Relaxed structures: Cs2AgBiBr6

In Cs2AgBiBr6, one Br atom in 18 was replaced by Te or I. All runs used one cell of 30 atoms, in which the atoms and the lattice relaxed.

Cs2AgBiBr6 (I4/mmm), relaxed in r2SCAN (VASP):
{"group": "I4/mmm", "cell": {"a": 8.019, "c": 11.338}, "sites": [["Ag", "2b", 0, 0, 0.5], ["Bi", "2a", 0, 0, 0], ["Br", "4e", 0, 0, 0.252], ["Br", "8h", 0.248, 0.248, 0.5], ["Cs", "4d", 0, 0.5, 0.25]]}

Te substituting for Br in Cs2AgBiBr6 (I4/mmm), 1 in 18, spin-polarized, relaxed in r2SCAN (VASP):
{"group": "Fmm2", "cell": {"a": 11.371, "b": 34.319, "c": 11.376}, "sites": [["Ag", "4a", 0, 0, 0.8296], ["Ag", "8c", 0, 0.1662, 0.3332], ["Bi", "4a", 0, 0, 0.3345], ["Bi", "8c", 0, 0.1679, 0.8333], ["Br", "4a", 0, 0, 0.5931], ["Br", "8c", 0, 0.0842, 0.3452], ["Br", "8c", 0, 0.0854, 0.8249], ["Br", "8c", 0, 0.1659, 0.0853], ["Br", "8c", 0, 0.1696, 0.582], ["Br", "8c", 0, 0.2484, 0.3344], ["Br", "8d", 0.2492, 0, 0.8267], ["Br", "16e", 0.2482, 0.1677, 0.3335], ["Cs", "8b", 0.25, 0.25, 0.0839], ["Cs", "16e", 0.2436, 0.0878, 0.5846], ["Te", "4a", 0, 0, 0.0724]]}

Te substituting for Br in Cs2AgBiBr6 (I4/mmm), 1 in 18, spin-polarized, relaxed in PBEsol (VASP):
{"group": "Fmm2", "cell": {"a": 11.23, "b": 33.572, "c": 11.191}, "sites": [["Ag", "4a", 0, 0, 0.1573], ["Ag", "8c", 0, 0.1661, 0.6658], ["Bi", "4a", 0, 0, 0.6591], ["Bi", "8c", 0, 0.1674, 0.1656], ["Br", "4a", 0, 0, 0.9236], ["Br", "8c", 0, 0.0835, 0.1573], ["Br", "8c", 0, 0.0853, 0.6805], ["Br", "8c", 0, 0.1659, 0.4202], ["Br", "8c", 0, 0.1699, 0.9123], ["Br", "8c", 0, 0.2477, 0.6669], ["Br", "8d", 0.2462, 0, 0.1756], ["Br", "16e", 0.247, 0.1675, 0.6663], ["Cs", "8b", 0.25, 0.25, 0.4169], ["Cs", "16e", 0.2453, 0.0852, 0.9178], ["Te", "4a", 0, 0, 0.4018]]}

I substituting for Br in Cs2AgBiBr6 (I4/mmm), 1 in 18, relaxed in r2SCAN (VASP):
{"group": "Fmm2", "cell": {"a": 11.355, "b": 34.026, "c": 11.475}, "sites": [["Ag", "4a", 0, 0, 0.8255], ["Ag", "8c", 0, 0.1665, 0.3328], ["Bi", "4a", 0, 0, 0.339], ["Bi", "8c", 0, 0.1672, 0.833], ["Br", "4a", 0, 0, 0.5878], ["Br", "8c", 0, 0.0837, 0.8263], ["Br", "8c", 0, 0.0843, 0.3405], ["Br", "8c", 0, 0.1658, 0.0835], ["Br", "8c", 0, 0.1684, 0.5833], ["Br", "8c", 0, 0.2486, 0.3341], ["Br", "8d", 0.249, 0, 0.8341], ["Br", "16e", 0.2479, 0.1671, 0.3333], ["Cs", "8b", 0.25, 0.25, 0.0837], ["Cs", "16e", 0.2459, 0.0854, 0.5841], ["I", "4a", 0, 0, 0.0759]]}

I substituting for Br in Cs2AgBiBr6 (I4/mmm), 1 in 18, relaxed in PBEsol (VASP):
{"group": "Fmm2", "cell": {"a": 11.195, "b": 33.552, "c": 11.32}, "sites": [["Ag", "4a", 0, 0, 0.8254], ["Ag", "8c", 0, 0.1664, 0.3327], ["Bi", "4a", 0, 0, 0.3388], ["Bi", "8c", 0, 0.1672, 0.833], ["Br", "4a", 0, 0, 0.5893], ["Br", "8c", 0, 0.083, 0.8259], ["Br", "8c", 0, 0.085, 0.3411], ["Br", "8c", 0, 0.1657, 0.0855], ["Br", "8c", 0, 0.1685, 0.5812], ["Br", "8c", 0, 0.2479, 0.3341], ["Br", "8d", 0.2469, 0, 0.8339], ["Br", "16e", 0.2458, 0.167, 0.3332], ["Cs", "8b", 0.25, 0.25, 0.0837], ["Cs", "16e", 0.2456, 0.0854, 0.5844], ["I", "4a", 0, 0, 0.0742]]}
